Computed properties of ZnY2Cu2 (P4/mbm)

ZnY2Cu2 was derived from MgY2Cu2 (P4/mbm) by replacing Mg by Zn.

We optimised the atoms and lattice with plane-wave r2SCAN in our DFT code, keeping the symmetry. We then ran the hybrid HSE06 (our DFT code) on the result. For comparison we relaxed it with PBEsol (our DFT code) and the machine-learned potential PET-OMat-S.

Computing times, on virtual CPUs of a shared Intel Xeon server
Method | k-points | One run
r2SCAN (our DFT code) | 4×4×9 | 1.9 min on 1 CPU
r2SCAN (GPAW) | 4×4×9 | not given
PBEsol (our DFT code) | 4×4×9 | 59 s on 1 CPU
r2SCAN-L (VASP) | 4×4×9 | not given
r2SCAN+D3(BJ) (our DFT code) | 4×4×9 | 54 s on 1 CPU
HSE06 (our DFT code) | 4×4×9 | 88 s on 6 CPUs
HSE03 (our DFT code) | 4×4×9 | 85 s on 6 CPUs
PET-OMat-S | n/a | under 1 s on 1 CPU
One run is the wall time to compute the 10-atom cell from scratch, at fixed geometry with those k-points, plus any analysis of its bands, orbitals and charges, which differs between methods.

HSE06 tends to make a metal's bands too wide and its moments too large, so a GGA is often nearer to measurement. The density of states is a broadened average over interpolated bands, and can be 20% or more from the value at the Fermi level itself.

The crystal is tetragonal (P4/mbm). Its primitive cell in POSCAR format:
ZnY2Cu2
1.0
7.2565 0 0
0 7.2565 0
0 0 3.7944
Zn Cu Y
2 4 4
Direct
0 0 0.5
0.5 0.5 0.5
0.3804 0.8804 0.5
0.6196 0.1196 0.5
0.1196 0.3804 0.5
0.8804 0.6196 0.5
0.1803 0.6803 0
0.8197 0.3197 0
0.3197 0.1803 0
0.6803 0.8197 0

Property | r2SCAN | HSE06 | PBEsol | PET-OMat-S
Formation energy (eV/atom) | −0.276 | n/a | −0.259 | −0.286
Volume per atom (Å³) | 19.98 | n/a | 19.33 | 20.20
Bulk modulus (GPa) | n/a | n/a | 78 | 70
Density of states at E_F (states/eV per atom) | 0.78 | 0.67 | 0.80 | n/a
Highest phonon at Γ (cm⁻¹) | n/a | n/a | 218 | 212

It has no band gap in r2SCAN. It has none in HSE06 or HSE03 either. With 6×6×11 k-points in place of 4×4×9, r2SCAN gives a density of states at E_F of 0.86 states/eV per atom.

At 0 K, PBEsol finds no imaginary vibration at the zone centre.